Crystal record: LaGdS3 (P3m1)

The starting structure is that of La2O3 (P-3m1), with half of the La replaced by Gd and O replaced by S in one ordered arrangement.

Method
PBEsol: plane-wave DFT (our DFT code), gave the structure
HSE06+D3(BJ): hybrid DFT (our DFT code), at the PBEsol geometry
PBE+U: plane-wave DFT (VASP; U = 6 eV on Gd f), relaxed for itself

Computing times, on virtual CPUs of a shared Intel Xeon (Granite Rapids) server
Method | k-points | One run
PBEsol (our DFT code) | 6×6×4 | 72 s on 1 CPU
PBE+U (VASP) | 6×6×4 | not given
r2SCAN (our DFT code) | 6×6×4 | 90 s on 1 CPU
HSE06+D3(BJ) (our DFT code) | 4×4×2 | 2.4 min on 1 CPU
One run is the wall time to compute the 5-atom cell from scratch, at fixed geometry with those k-points, plus any analysis of its bands, orbitals and charges, which differs between methods.

The formation energy's elemental references include the S8 molecule. PBEsol: Without U the 4f levels lie too near the Fermi level. HSE06+D3(BJ): An open 4f shell can settle in one of several states, which need not be the lowest. PBE+U: An open 4f shell can settle in one of several states. Bulk LaGdS3 was computed with parallel spins. At its relaxed geometry under PBEsol, the lower of two antiparallel starts ends within 15 meV per magnetic atom, so the true order is left open.

Structure
The crystal is trigonal (P3m1). Its primitive cell in fractional coordinates:
a, b, c = 4.514, 4.514, 6.869 Å; α, β, γ = 90°, 90°, 120°
S 0 0 0.3612
S 0.6667 0.3333 0.6608
S 0.3333 0.6667 0.9952
La 0.6667 0.3333 0.2286
Gd 0 0 0.7542

La has 7 S at 2.76 to 3.06 Å; Gd has 7 S at 2.68 to 3.09 Å.

Properties
Property | PBEsol | HSE06+D3(BJ) | PBE+U
Band gap (eV) | 1.45 | 2.81 | 2.07
Formation energy (eV/atom) | −2.125 | n/a | n/a
Spin moment per atom (μB) | 1.40 | 1.40 | 1.40
Volume per atom (Å³) | 24.24 | n/a | 25.58
Bulk modulus (GPa) | 65 | n/a | n/a
Harmonic-mean hole mass (m_e) | 0.40 | n/a | n/a

In PBEsol the valence edge is mainly S p; the conduction edge is mainly Gd f.

Stability
At 0 K, PBEsol finds no imaginary vibration at the zone centre.